Computed properties of YPd2CuGa2 (P-3m1)

This crystal was derived from YPd2ZnGa2 (P-3m1) by replacing Zn by Cu.

How was it computed?
r2SCAN: meta-GGA DFT (our DFT code), gave the structure
PBEsol: plane-wave DFT (our DFT code), relaxed for itself

Computing times, on virtual CPUs of a shared AMD EPYC server
Method | k-points | One run
r2SCAN (our DFT code) | 11×11×6 | 66 s on 1 CPU
PBEsol (our DFT code) | 11×11×6 | 34 s on 1 CPU
r2SCAN+SOC (our DFT code) | 11×11×6 | 57 s on 2 CPUs
r2SCAN-L (VASP) | 11×11×6 | not given
HSE06 (our DFT code) | 9×9×5 | 37 s on 6 CPUs
One run is the wall time to compute the 6-atom cell from scratch, at fixed geometry with those k-points, plus any analysis of its bands, orbitals and charges, which differs between methods.

A machine-learned potential finds that this structure, once disturbed, distorts and gains at least 20 meV per atom. The plasma energy is the unscreened one, from the bands' slopes on the Fermi surface, which was sampled on a fine grid of its own, and not on the k-mesh. It is not the plasmon's energy, which is shifted by transitions between bands. Among metals that have been measured, Drude fits to optical data mostly come within 10% of such values for simple and noble metals. They are up to about 40% lower for transition metals and their compounds, and lower still for strongly correlated ones. The mean over directions is a root mean square. The product ρλ of resistivity and mean free path follows from the Fermi surface alone, which was sampled on a fine grid of its own, and not on the k-mesh. It assumes one mean free path λ for all electrons, and gives neither ρ nor λ by itself. The smaller it is, the less resistivity a thin film's or wire's surfaces add. As a guide to real films it is rough: among metals that have been measured, fits to resistivity against thickness match it for some, and are larger for most, at times tenfold. The mean over directions is a harmonic one, and can be far from the value in any one direction: here the values in the basal plane and along c differ by a factor of up to 1.7.

Where are the atoms?
The crystal is trigonal (P-3m1). Its primitive cell in POSCAR format:
YPd2CuGa2
1.0
4.2978 0 0
-2.1489 3.722 0
0 0 6.4212
Cu Ga Y Pd
1 2 1 2
Direct
0 0 0.5
0.3333 0.6667 0.704
0.6667 0.3333 0.296
0 0 0
0.3333 0.6667 0.3035
0.6667 0.3333 0.6965

What does the calculation predict?
Method | Formation energy (eV/atom) | Volume per atom (Å³) | Drude plasma energy (mean over directions), in eV | Resistivity times mean free path, ρλ (mean over directions), in 10⁻¹⁶ Ω m²
r2SCAN | −0.672 | 17.12 | 5.80 | 11.3
PBEsol | −0.656 | 16.65 | 5.98 | 10.2

It has no band gap in r2SCAN. It has none in HSE06 either.

What is known of its stability?
At 0 K, PBEsol finds no imaginary vibration at the zone centre, though the machine-learned potential PET-OMat-S finds it unstable, with imaginary vibration in a supercell of 48 atoms (down to 44i cm⁻¹).